In2GaSbAs4 (I-4)

This crystal was modelled from In2GaAlAs4 (I-4; itself made from GaAs by substitution) by replacing Al by Sb.

How was it computed?
GPAW relaxed the cell in PBEsol, with GPAW's PBE PAW data sets, plane waves to 550 eV, Gaussian smearing of 0.1 eV. A copy was also relaxed with the machine-learned potential PET-OMAD-S.

Computing times, on virtual CPUs of a shared server
Method | k-points | One run
PBEsol (GPAW) | 9×9×9 | 3.7 min on 6 CPUs
PET-OMAD-S | n/a | under 1 s on 1 CPU
One run is the wall time to compute the 8-atom cell from scratch, at fixed geometry with those k-points, plus any analysis of its bands, orbitals and charges, which differs between methods.

A machine-learned potential finds that this structure, once disturbed, distorts and gains at least 18 meV per atom. The density of states is a broadened average over interpolated bands, and can be 20% or more from the value at the Fermi level itself.

Where are the atoms?
data_In2GaSbAs4
_symmetry_space_group_name_H-M 'I-4'
_symmetry_Int_Tables_number 82
_cell_length_a 6.056
_cell_length_b 6.056
_cell_length_c 12.337
_cell_angle_alpha 90
_cell_angle_beta 90
_cell_angle_gamma 90
loop_
_atom_site_label
_atom_site_fract_x
_atom_site_fract_y
_atom_site_fract_z
Sb1 0 0 0.5
Ga1 0.5 0 0.25
As1 0.2521 0.2287 0.1339
In1 0 0 0
In2 0 0.5 0.25

What is known of its stability?
At 0 K, PET-OMAD-S finds it unstable against strain.

What does the calculation predict?
Property | PBEsol | PET-OMAD-S
Formation energy (eV/atom) | −0.004 | −0.007
Volume per atom (Å³) | 28.28 | 28.22
Density of states at E_F (states/eV per atom) | 0.28 | n/a

It has no band gap in PBEsol. The tight-binding model GFN1-xTB has no result, as it failed a test of convergence.